Relaxed structures: WAl4

One point defect at a time was put into WAl4: Al vacancy (site 1 of 7); W-on-Al antisite (site 6 of 7). The perfect cell has 30 atoms. Its lattice was held, and the atoms relaxed.

A neutral Al vacancy (site 1 of 7) in WAl4 (P1), 30-atom cell, relaxed in r2SCAN (VASP):
29
Lattice="4.3605 0 5.1212 -6.1156 0 5.1247 2.619 -8.8396 -0.0009" pbc="T T T"
W 0.008 -0.009 0.033
Al 1.496 -6.759 1.196
W 1.461 -2.447 1.637
Al 3.105 -4.191 2.945
Al -2.144 -4.128 2.941
Al 0.465 -4.663 2.953
Al 0.171 -7.473 3.601
Al 2.82 -1.384 3.57
Al -2.43 -1.327 3.587
Al 2.799 -6.819 3.953
Al 0.187 -2 3.972
Al -2.448 -6.6 4.099
W 1.675 -8.82 5.224
Al -0.785 -4.382 5.433
Al 1.828 -4.415 5.434
Al 4.438 -4.466 5.452
Al -3.413 -4.414 5.458
Al 1.661 -0.006 5.93
Al -3.595 -0.004 6.064
Al 0.579 -6.706 6.26
Al -2.028 -2.11 6.268
Al 3.238 -2.103 6.304
W 3.172 -6.463 6.776
W -2.03 -6.405 6.752
W 0.567 -2.379 6.782
Al -0.58 -0.004 7.812
Al -0.382 -4.696 8.053
Al -0.687 -7.496 8.688
Al -0.688 -2.245 9.223

A neutral Al vacancy (site 1 of 7) in WAl4 (P1), 30-atom cell, relaxed in PBEsol (Quantum ESPRESSO) (doubtful: it relaxed to a cell whose proportions differ from the given one's by over 8%):
29
Lattice="4.3525 0 5.114 -6.125 0 5.135 2.6194 -8.8351 -0.0052" pbc="T T T"
W 0.011 -0.007 0.044
Al 1.486 -6.758 1.204
W 1.461 -2.462 1.639
Al 3.052 -4.242 2.944
Al -2.2 -4.143 2.945
Al 0.404 -4.619 2.955
Al 0.179 -7.459 3.6
Al 2.855 -1.4 3.558
Al -2.416 -1.318 3.587
Al 2.844 -6.946 3.905
Al 0.23 -1.875 3.94
Al -2.426 -6.608 4.115
W 1.663 -8.809 5.257
Al 4.42 -4.474 5.436
Al -0.798 -4.365 5.426
Al 1.811 -4.398 5.424
Al -3.428 -4.423 5.46
Al 1.646 -0.007 5.9
Al -3.619 -0.009 6.079
Al 0.558 -6.68 6.258
Al -2.047 -2.122 6.275
Al 3.228 -2.101 6.313
W 3.145 -6.466 6.77
W -2.042 -6.401 6.75
W 0.545 -2.367 6.788
Al -0.582 -0.005 7.84
Al -0.441 -4.67 8.054
Al -0.663 -7.495 8.673
Al -0.66 -2.228 9.248

A neutral W-on-Al antisite (site 6 of 7) in WAl4 (P1), 30-atom cell, relaxed in r2SCAN (VASP):
30
Lattice="4.3605 0 5.1212 -6.1156 0 5.1247 2.619 -8.8396 -0.0009" pbc="T T T"
Al 1.447 -6.761 1.162
W 1.446 -2.423 1.706
Al 0.347 -0.016 2.672
Al 0.563 -4.701 2.916
Al 3.189 -4.09 2.943
Al -2.017 -4.089 3
Al -2.372 -1.264 3.465
Al 2.847 -1.327 3.51
Al 0.104 -7.388 3.656
Al -2.579 -6.55 4.079
Al 2.772 -6.604 4.115
Al 0.201 -2.218 4.145
W 1.683 -8.813 5.109
W 4.325 -0.01 5.123
Al -0.81 -4.486 5.399
Al 4.44 -4.501 5.382
Al -3.454 -4.396 5.436
Al 1.822 -4.416 5.476
Al -3.613 -0.022 5.937
Al 1.615 -0.003 5.897
Al -2.052 -2.113 6.183
Al 3.216 -2.146 6.193
Al 0.574 -6.764 6.302
W -2.048 -6.428 6.789
W 3.176 -6.43 6.826
W 0.53 -2.513 6.875
Al -0.566 -0.013 7.781
W -0.29 -4.742 8.055
Al -0.709 -7.455 8.716
Al -0.65 -2.232 9.304

A neutral W-on-Al antisite (site 6 of 7) in WAl4 (P1), 30-atom cell, relaxed in PBEsol (Quantum ESPRESSO) (doubtful: it relaxed to a cell whose proportions differ from the given one's by over 8%):
30
Lattice="4.3525 0 5.114 -6.125 0 5.135 2.6194 -8.8351 -0.0052" pbc="T T T"
Al 1.448 -6.756 1.166
W 1.437 -2.418 1.701
Al 0.329 -0.013 2.661
Al 0.521 -4.683 2.92
Al 3.154 -4.099 2.936
Al -2.066 -4.119 3.002
Al -2.367 -1.283 3.475
Al 2.853 -1.325 3.499
Al 0.126 -7.395 3.637
Al -2.561 -6.561 4.081
Al 2.791 -6.607 4.107
Al 0.226 -2.199 4.156
W 1.684 -8.802 5.111
W 4.323 -0.009 5.115
Al -0.823 -4.473 5.407
Al 4.43 -4.496 5.375
Al -3.466 -4.395 5.434
Al 1.813 -4.419 5.464
Al -3.621 -0.011 5.937
Al 1.61 -0.008 5.9
Al -2.065 -2.11 6.192
Al 3.202 -2.149 6.193
Al 0.57 -6.742 6.311
W -2.061 -6.42 6.793
W 3.171 -6.436 6.814
W 0.513 -2.522 6.877
Al -0.578 -0.015 7.777
W -0.355 -4.723 8.072
Al -0.711 -7.446 8.715
Al -0.646 -2.22 9.303
